Relaxed structures: YbPdAs

In YbPdAs at 6 GPa, every Pd atom was replaced by Ni or Pt. Each began in the structure of YbPdAs, and the atoms and the lattice relaxed at 6 GPa within its symmetry.

YbPdAs (P-62m), at 6 GPa, relaxed in r2SCAN-L (VASP):
{"group": "P-62m", "cell": {"a": 6.755, "c": 4.126}, "sites": [["As", "1a", 0, 0, 0], ["As", "2d", "1/3", "2/3", 0.5], ["Pd", "3g", 0, 0.2417, 0.5], ["Yb", "3f", 0, 0.578, 0]]}

YbNiAs (P-62m), at 6 GPa, relaxed in r2SCAN (VASP):
{"group": "P-62m", "cell": {"a": 6.359, "c": 4.117}, "sites": [["As", "1a", 0, 0, 0], ["As", "2d", "1/3", "2/3", 0.5], ["Ni", "3g", 0, 0.2273, 0.5], ["Yb", "3f", 0, 0.5664, 0]]}

YbNiAs (P-62m), at 6 GPa, relaxed in PBEsol (VASP):
{"group": "P-62m", "cell": {"a": 6.293, "c": 4.091}, "sites": [["As", "1a", 0, 0, 0], ["As", "2d", "1/3", "2/3", 0.5], ["Ni", "3g", 0, 0.2295, 0.5], ["Yb", "3f", 0, 0.5654, 0]]}

YbNiAs (P-62m), at 6 GPa, relaxed in r2SCAN-L (VASP):
{"group": "P-62m", "cell": {"a": 6.403, "c": 4.115}, "sites": [["As", "1a", 0, 0, 0], ["As", "2d", "1/3", "2/3", 0.5], ["Ni", "3g", 0, 0.2273, 0.5], ["Yb", "3f", 0, 0.5683, 0]]}

YbPtAs (P-62m), at 6 GPa, relaxed in r2SCAN (VASP) (doubtful: two programs disagree under PBEsol):
{"group": "P-62m", "cell": {"a": 6.634, "c": 4.2}, "sites": [["As", "1a", 0, 0, 0], ["As", "2d", "1/3", "2/3", 0.5], ["Pt", "3g", 0, 0.2432, 0.5], ["Yb", "3f", 0, 0.5769, 0]]}

YbPtAs (P-62m), at 6 GPa, relaxed in PBEsol (VASP) (doubtful: two programs disagree under PBEsol):
{"group": "P-62m", "cell": {"a": 6.582, "c": 4.171}, "sites": [["As", "1a", 0, 0, 0], ["As", "2d", "1/3", "2/3", 0.5], ["Pt", "3g", 0, 0.2435, 0.5], ["Yb", "3f", 0, 0.5766, 0]]}

YbPtAs (P-62m), at 6 GPa, relaxed in r2SCAN-L (VASP):
{"group": "P-62m", "cell": {"a": 6.691, "c": 4.202}, "sites": [["As", "1a", 0, 0, 0], ["As", "2d", "1/3", "2/3", 0.5], ["Pt", "3g", 0, 0.2436, 0.5], ["Yb", "3f", 0, 0.5782, 0]]}
